BaAgBiSeS2 (Pm)

This crystal was built from BaAgBiSe3 (P21/m) by replacing 66.7% of the Se by S in an ordered pattern.

Method
The geometry is from HSE06 (our DFT code, 420 eV cutoff) under symmetry constraints. Values from r2SCAN (our DFT code) and the machine-learned potential MACE-MPA-0+D3(BJ) follow a separate relaxation.

Computing times, on virtual CPUs of a shared AMD EPYC server
Method | k-points | One run
HSE06 (our DFT code) | 2×4×2 | 92 s on 2 CPUs
r2SCAN (our DFT code) | 3×6×3 | 2.2 min on 1 CPU
MS2 (VASP) | 3×6×3 | not given
SCAN+rVV10 (VASP) | 3×6×3 | not given
HISS (our DFT code) | 2×4×2 | 99 s on 2 CPUs
MACE-MPA-0+D3(BJ) | n/a | under 1 s on 1 CPU
One run is the wall time to compute the 12-atom cell from scratch, at fixed geometry with those k-points, plus any analysis of its bands, orbitals and charges, which differs between methods. Semilocal runs correct the energies, forces and stresses of HSE06 (our DFT code) and HISS (our DFT code) for a coarse k-mesh, and a single run's time leaves them out.

Spin-orbit coupling is left out of the properties listed below, though the crystal holds Bi. The formation energy's elemental references include the S8 molecule. The HSE06 k-mesh is coarse, which can put its gap about 0.05 eV off.

Properties
Method | Band gap (eV) | Formation energy (eV/atom) | Volume per atom (Å³) | Bulk modulus (GPa)
HSE06 | 1.92 | −0.972 | 27.45 | n/a
r2SCAN | 1.47 | −1.040 | 27.49 | n/a
MACE-MPA-0+D3(BJ) | n/a | −0.959 | 26.82 | 43

In HSE06 the gap is nearly direct. Local-orbital LDA in the program PySCF disagrees on the band gap, giving 0.77 eV.

Stability
At 0 K, HSE06 finds a vibration that is very soft or unstable, though PBEsol in our DFT code finds no imaginary vibration at the zone centre. Its HSE06 energy of mixing from BaAgBiSe3 and BaAgBiS3 in the P21/m structure is +12 meV/atom.

Structure
data_BaAgBiSeS2
_symmetry_space_group_name_H-M 'Pm'
_symmetry_Int_Tables_number 6
_cell_length_a 8.756
_cell_length_b 4.216
_cell_length_c 9.232
_cell_angle_alpha 90
_cell_angle_beta 104.91
_cell_angle_gamma 90
loop_
_atom_site_label
_atom_site_fract_x
_atom_site_fract_y
_atom_site_fract_z
Se1 0.1033 0.5 0.3838
S1 0.8834 0 0.6227
Se2 0.5549 0.5 0.3367
S2 0.4452 0 0.6542
S3 0.7709 0.5 0.9822
S4 0.2292 0 0.0156
Ag1 0.0917 0.5 0.0904
Ag2 0.9125 0 0.9077
Ba1 0.2033 0.5 0.7536
Ba2 0.8026 0 0.2462
Bi1 0.6763 0.5 0.6578
Bi2 0.3266 0 0.3492